Relaxed structures: BaSrHf2O6

In BaSrHf2O6, every Sr atom was replaced by Ca or Pb. Each began in the structure of BaSrHf2O6, and the atoms and the lattice relaxed within its symmetry.

BaSrHf2O6 (Amm2), unstable to distortion according to a learned potential, relaxed in LDA (GPAW):
{"group": "Amm2", "cell": {"a": 8.196, "b": 5.796, "c": 5.796}, "sites": [["Ba", "2a", 0, 0, 0.9961], ["Hf", "4c", 0.2531, 0, 0.4961], ["O", "2a", 0, 0, 0.4958], ["O", "2b", 0.5, 0, 0.4951], ["O", "8f", 0.2565, 0.2498, 0.2458], ["Sr", "2b", 0.5, 0, 0.9975]]}

BaSrHf2O6 (Amm2), unstable to distortion according to a learned potential, relaxed in PBEsol (VASP):
{"group": "Amm2", "cell": {"a": 8.241, "b": 5.828, "c": 5.828}, "sites": [["Ba", "2a", 0, 0, 0.9961], ["Hf", "4c", 0.2528, 0, 0.496], ["O", "2a", 0, 0, 0.4958], ["O", "2b", 0.5, 0, 0.4956], ["O", "8f", 0.2557, 0.2499, 0.2459], ["Sr", "2b", 0.5, 0, 0.9966]]}

BaSrHf2O6 (Amm2), unstable to distortion according to a learned potential, relaxed in rSCAN (VASP):
{"group": "Amm2", "cell": {"a": 8.259, "b": 5.84, "c": 5.84}, "sites": [["Ba", "2a", 0, 0, 0.996], ["Hf", "4c", 0.2533, 0, 0.4959], ["O", "2a", 0, 0, 0.496], ["O", "2b", 0.5, 0, 0.4961], ["O", "8f", 0.2564, 0.25, 0.746], ["Sr", "2b", 0.5, 0, 0.9958]]}

BaSrHf2O6 (Amm2), unstable to distortion according to a learned potential, relaxed in vdW-DF-cx (SIESTA):
{"group": "Amm2", "cell": {"a": 8.277, "b": 5.854, "c": 5.854}, "sites": [["Ba", "2a", 0, 0, 0.9963], ["Hf", "4c", 0.2532, 0, 0.496], ["O", "2a", 0, 0, 0.4959], ["O", "2b", 0.5, 0, 0.4955], ["O", "8f", 0.2565, 0.2499, 0.2457], ["Sr", "2b", 0.5, 0, 0.997]]}

BaCaHf2O6 (Amm2), unstable to distortion according to a learned potential, relaxed in LDA (GPAW):
{"group": "Amm2", "cell": {"a": 8.148, "b": 5.751, "c": 5.846}, "sites": [["Ba", "2a", 0, 0, 0.0024], ["Ca", "2b", 0.5, 0, 0.0759], ["Hf", "4c", 0.254, 0, 0.5017], ["O", "2a", 0, 0, 0.4904], ["O", "2b", 0.5, 0, 0.4678], ["O", "8f", 0.2583, 0.2382, 0.23]]}

BaCaHf2O6 (Amm2), unstable to distortion according to a learned potential, relaxed in PBEsol (VASP):
{"group": "Amm2", "cell": {"a": 8.193, "b": 5.783, "c": 5.872}, "sites": [["Ba", "2a", 0, 0, 0.0026], ["Ca", "2b", 0.5, 0, 0.0739], ["Hf", "4c", 0.2538, 0, 0.501], ["O", "2a", 0, 0, 0.4903], ["O", "2b", 0.5, 0, 0.468], ["O", "8f", 0.2579, 0.2393, 0.2307]]}

BaCaHf2O6 (Amm2), unstable to distortion according to a learned potential, relaxed in rSCAN (VASP):
{"group": "Amm2", "cell": {"a": 8.211, "b": 5.798, "c": 5.872}, "sites": [["Ba", "2a", 0, 0, 0.9999], ["Ca", "2b", 0.5, 0, 0.0658], ["Hf", "4c", 0.2545, 0, 0.5002], ["O", "2a", 0, 0, 0.4917], ["O", "2b", 0.5, 0, 0.47], ["O", "8f", 0.2589, 0.2416, 0.233]]}

BaCaHf2O6 (Amm2), unstable to distortion according to a learned potential, relaxed in vdW-DF-cx (SIESTA):
{"group": "Amm2", "cell": {"a": 8.231, "b": 5.815, "c": 5.887}, "sites": [["Ba", "2a", 0, 0, 0.0012], ["Ca", "2b", 0.5, 0, 0.0628], ["Hf", "4c", 0.2543, 0, 0.5018], ["O", "2a", 0, 0, 0.4912], ["O", "2b", 0.5, 0, 0.4687], ["O", "8f", 0.2586, 0.2407, 0.233]]}

BaPbHf2O6 (Amm2), relaxed in LDA (GPAW):
{"group": "Amm2", "cell": {"a": 8.206, "b": 5.798, "c": 5.856}, "sites": [["Ba", "2a", 0, 0, 0.001], ["Hf", "4c", 0.2508, 0, 0.5023], ["O", "2a", 0, 0, 0.4919], ["O", "2b", 0.5, 0, 0.4652], ["O", "8f", 0.2493, 0.2408, 0.2335], ["Pb", "2b", 0.5, 0, 0.0631]]}

BaPbHf2O6 (Amm2), relaxed in rSCAN (VASP):
{"group": "Amm2", "cell": {"a": 8.275, "b": 5.846, "c": 5.895}, "sites": [["Ba", "2a", 0, 0, 0.9994], ["Hf", "4c", 0.2508, 0, 0.5011], ["O", "2a", 0, 0, 0.4927], ["O", "2b", 0.5, 0, 0.4677], ["O", "8f", 0.2497, 0.2428, 0.2346], ["Pb", "2b", 0.5, 0, 0.0591]]}

BaPbHf2O6 (Amm2), relaxed in vdW-DF-cx (SIESTA):
{"group": "Amm2", "cell": {"a": 8.293, "b": 5.86, "c": 5.9}, "sites": [["Ba", "2a", 0, 0, 0.9996], ["Hf", "4c", 0.2512, 0, 0.5013], ["O", "2a", 0, 0, 0.4928], ["O", "2b", 0.5, 0, 0.4721], ["O", "8f", 0.2495, 0.2434, 0.2367], ["Pb", "2b", 0.5, 0, 0.0458]]}

BaCaHf2O6 (Amm2), held on the lattice of BaSrHf2O6, relaxed in LDA (GPAW):
{"group": "Amm2", "cell": {"a": 8.196, "b": 5.796, "c": 5.796}, "sites": [["Ba", "2a", 0, 0, 0.0023], ["Ca", "2b", 0.5, 0, 0.0737], ["Hf", "4c", 0.2541, 0, 0.5016], ["O", "2a", 0, 0, 0.4925], ["O", "2b", 0.5, 0, 0.4696], ["O", "8f", 0.2584, 0.2377, 0.2296]]}

BaCaHf2O6 (Amm2), held on the lattice of BaSrHf2O6, relaxed in PBEsol (VASP):
{"group": "Amm2", "cell": {"a": 8.241, "b": 5.828, "c": 5.828}, "sites": [["Ba", "2a", 0, 0, 0.0025], ["Ca", "2b", 0.5, 0, 0.0718], ["Hf", "4c", 0.2539, 0, 0.5009], ["O", "2a", 0, 0, 0.492], ["O", "2b", 0.5, 0, 0.4695], ["O", "8f", 0.258, 0.2391, 0.2306]]}

BaCaHf2O6 (Amm2), held on the lattice of BaSrHf2O6, relaxed in rSCAN (VASP):
{"group": "Amm2", "cell": {"a": 8.258, "b": 5.84, "c": 5.84}, "sites": [["Ba", "2a", 0, 0, 0], ["Ca", "2b", 0.5, 0, 0.0645], ["Hf", "4c", 0.2547, 0, 0.5001], ["O", "2a", 0, 0, 0.4927], ["O", "2b", 0.5, 0, 0.471], ["O", "8f", 0.2589, 0.2414, 0.2328]]}

BaCaHf2O6 (Amm2), held on the lattice of BaSrHf2O6, relaxed in vdW-DF-cx (SIESTA):
{"group": "Amm2", "cell": {"a": 8.277, "b": 5.854, "c": 5.854}, "sites": [["Ba", "2a", 0, 0, 0.0011], ["Ca", "2b", 0.5, 0, 0.0615], ["Hf", "4c", 0.2544, 0, 0.5016], ["O", "2a", 0, 0, 0.4924], ["O", "2b", 0.5, 0, 0.4698], ["O", "8f", 0.2586, 0.2407, 0.233]]}
